Computed properties of Fe2Au3Ni3 (P-4m2)

This crystal was derived from Fe2Pt3Ni3 (P-4m2; itself made from Ni3Fe by substitution) by replacing Pt by Au.

Method
PBE: plane-wave DFT (Quantum ESPRESSO), gave the structure
MACE-MPA-0: machine-learned potential, relaxed for itself
SCAN: meta-GGA DFT (VASP), at the PBE geometry
vdW-DF-cx: plane-wave DFT (VASP), relaxed for itself

Computing times, on virtual CPUs of a shared server
Method | k-points | One run
PBE (Quantum ESPRESSO) | 11×11×5 | 8.7 min on 16 CPUs
vdW-DF-cx (VASP) | 11×11×5 | not given
SCAN (VASP) | 11×11×5 | not given
MACE-MPA-0 | n/a | under 1 s on 1 CPU
One run is the wall time to compute the 8-atom cell from scratch, at fixed geometry with those k-points, plus any analysis of its bands, orbitals and charges, which differs between methods.

The density of states is a broadened average over interpolated bands, and can be 20% or more from the value at the Fermi level itself. The spins were started parallel, and another order may lie lower.

Properties
Formation energy (eV/atom): PBE gives 0.072, MACE-MPA-0 gives 0.115, vdW-DF-cx gives 0.109
Spin moment per atom (μB): PBE gives 1.03, SCAN gives 1.11, vdW-DF-cx gives 1.00
Volume per atom (Å³): PBE gives 14.00, MACE-MPA-0 gives 13.97, vdW-DF-cx gives 13.39
Bulk modulus (GPa): MACE-MPA-0 gives 162
Density of states at E_F (states/eV per atom): PBE gives 1.07, SCAN gives 0.84, vdW-DF-cx gives 1.19

It has no band gap in PBE, and the states at the Fermi level are mainly Fe d and Ni d.

Stability
At 0 K, MACE-MPA-0 finds no imaginary vibration in a supercell of 32 atoms. In PBE it is unstable against its elements.

Structure
The crystal is tetragonal (P-4m2). Its primitive cell in POSCAR format:
Fe2Au3Ni3
1.0
3.7945 0 0
0 3.7945 0
0 0 7.7767
Fe Ni Au
2 3 3
Direct
0 0 0
0 0 0.5
0.5 0.5 0
0 0.5 0.2333
0.5 0 0.7667
0.5 0 0.2357
0.5 0.5 0.5
0 0.5 0.7643